Computed properties of K2HgF5 (P4/mmm)

This crystal was built from Cs2HgF5 (P4/mmm) by replacing Cs by K.

r2SCAN: meta-GGA DFT, gave the structure
HSE06: hybrid DFT, relaxed for itself
PET-MAD-S 1.6: machine-learned potential, relaxed for itself

Computing times, on virtual CPUs of a shared Intel Xeon server
Method | k-points | One run
r2SCAN | 6×6×9 | 2 min on 1 CPU
r2SCAN+SOC | 6×6×9 | 3.3 min on 1 CPU
HSE06 | 5×5×7 | 83 s on 4 CPUs
PET-MAD-S 1.6 | n/a | under 1 s on 1 CPU
One run is the wall time to compute the 8-atom cell from scratch, at fixed geometry with those k-points, plus any analysis of its bands, orbitals and charges, which differs between methods.

A machine-learned potential finds that this structure, once disturbed, distorts and gains at least 44 meV per atom. HSE06 tends to make a metal's bands too wide and its moments too large, so a GGA is often nearer to measurement. The density of states is a broadened average over interpolated bands, and can be 20% or more from the value at the Fermi level itself.

The crystal is tetragonal (P4/mmm). Its primitive cell in POSCAR format:
K2HgF5
1.0
5.8925 0 0
0 5.8925 0
0 0 4.4486
F K Hg
5 2 1
Direct
0 0 0.5
0.2519 0.2519 0
0.7481 0.7481 0
0.7481 0.2519 0
0.2519 0.7481 0
0 0.5 0.5
0.5 0 0.5
0 0 0

Method | Formation energy (eV/atom) | Volume per atom (Å³) | Density of states at E_F (states/eV per atom) | Highest phonon at Γ (cm⁻¹)
r2SCAN | −2.088 | 19.31 | 0.62 | 477
HSE06 | −1.906 | 20.20 | 0.45 | 460
PET-MAD-S 1.6 | −2.130 | 19.40 | n/a | 549

It has no band gap in r2SCAN, and the states at the Fermi level are mainly F p and Hg d. It has none in HSE06 either.

At 0 K, r2SCAN finds it unstable, with imaginary vibration at the zone centre (down to 57i cm⁻¹).